Relaxed structures: MgCl2

Sheets with different numbers of (001) layers were taken from layered MgCl2, stacked as in the bulk. Each sheet stands free in vacuum, and its atoms and in-plane lattice relaxed.

MgCl2 (Pmma), relaxed in r2SCAN+D3(BJ) (VASP):
{"group": "Pmma", "cell": {"a": 6.187, "b": 3.586, "c": 6.039}, "sites": [["Cl", "2e", 0.25, 0, 0.2942], ["Cl", "2f", 0.25, 0.5, 0.8192], ["Mg", "2a", 0, 0, 0]]}

MgCl2 (Pmma), relaxed in rev-vdW-DF2 (VASP):
{"group": "Pmma", "cell": {"a": 6.235, "b": 3.608, "c": 6.064}, "sites": [["Cl", "2e", 0.25, 0, 0.2944], ["Cl", "2f", 0.25, 0.5, 0.8178], ["Mg", "2a", 0, 0, 0]]}

A sheet of MgCl2 (Pmma), 1 layer, relaxed in r2SCAN+D3(BJ) (VASP):
6
Lattice="6.2047 0 0 0 3.5859 0 0 0 16.5711" pbc="T T F"
Cl 1.551 0 6.517
Cl 4.654 1.793 7.172
Mg 0 0 8.286
Mg 3.102 0 8.286
Cl 1.551 1.793 9.399
Cl 4.654 0 10.054

A sheet of MgCl2 (Pmma), 1 layer, relaxed in rev-vdW-DF2 (VASP):
6
Lattice="6.2479 0 0 0 3.6054 0 0 0 16.5711" pbc="T T F"
Cl 1.562 0 6.51
Cl 4.686 1.803 7.164
Mg 0 0 8.286
Mg 3.124 0 8.286
Cl 1.562 1.803 9.407
Cl 4.686 0 10.061

A sheet of MgCl2 (Pmma), 2 layers, relaxed in r2SCAN+D3(BJ) (VASP):
12
Lattice="6.196 0 0 0 3.5851 0 0 0 22.6355" pbc="T T F"
Cl 1.549 0 6.499
Cl 4.647 1.793 7.168
Mg 0.004 0 8.274
Mg 3.094 0 8.274
Cl 1.549 1.793 9.377
Cl 4.647 0 10.045
Cl 1.549 0 12.59
Cl 4.647 1.793 13.258
Mg 3.102 0 14.361
Mg 6.191 0 14.361
Cl 1.549 1.793 15.468
Cl 4.647 0 16.136

A sheet of MgCl2 (Pmma), 2 layers, relaxed in rev-vdW-DF2 (VASP):
12
Lattice="6.2412 0 0 0 3.6059 0 0 0 22.6355" pbc="T T F"
Cl 1.56 0 6.488
Cl 4.681 1.803 7.154
Mg 0.004 0 8.269
Mg 3.116 0 8.269
Cl 1.56 1.803 9.384
Cl 4.681 0 10.049
Cl 1.56 0 12.587
Cl 4.681 1.803 13.252
Mg 3.125 0 14.367
Mg 6.237 0 14.367
Cl 1.56 1.803 15.482
Cl 4.681 0 16.148

A sheet of MgCl2 (Pmma), 3 layers, relaxed in r2SCAN+D3(BJ) (VASP):
18
Lattice="6.1927 0 0 0 3.5851 0 0 0 28.6998" pbc="T T F"
Cl 1.548 0 6.501
Cl 4.645 1.793 7.17
Mg 0.005 0 8.276
Mg 3.092 0 8.276
Cl 1.548 1.793 9.378
Cl 4.645 0 10.048
Cl 1.548 0 12.574
Cl 4.645 1.793 13.255
Mg 0 0 14.35
Mg 3.096 0 14.35
Cl 1.548 1.793 15.445
Cl 4.645 0 16.126
Cl 1.548 0 18.652
Cl 4.645 1.793 19.322
Mg 3.101 0 20.424
Mg 6.188 0 20.424
Cl 1.548 1.793 21.53
Cl 4.645 0 22.199

A sheet of MgCl2 (Pmma), 3 layers, relaxed in rev-vdW-DF2 (VASP):
18
Lattice="6.2396 0 0 0 3.6072 0 0 0 28.6998" pbc="T T F"
Cl 1.56 0 6.494
Cl 4.68 1.804 7.162
Mg 0.005 0 8.276
Mg 3.115 0 8.276
Cl 1.56 1.804 9.389
Cl 4.68 0 10.056
Cl 1.56 0 12.565
Cl 4.68 1.804 13.244
Mg 0 0 14.35
Mg 3.12 0 14.35
Cl 1.56 1.804 15.456
Cl 4.68 0 16.135
Cl 1.56 0 18.644
Cl 4.68 1.804 19.311
Mg 3.124 0 20.424
Mg 6.235 0 20.424
Cl 1.56 1.804 21.537
Cl 4.68 0 22.206
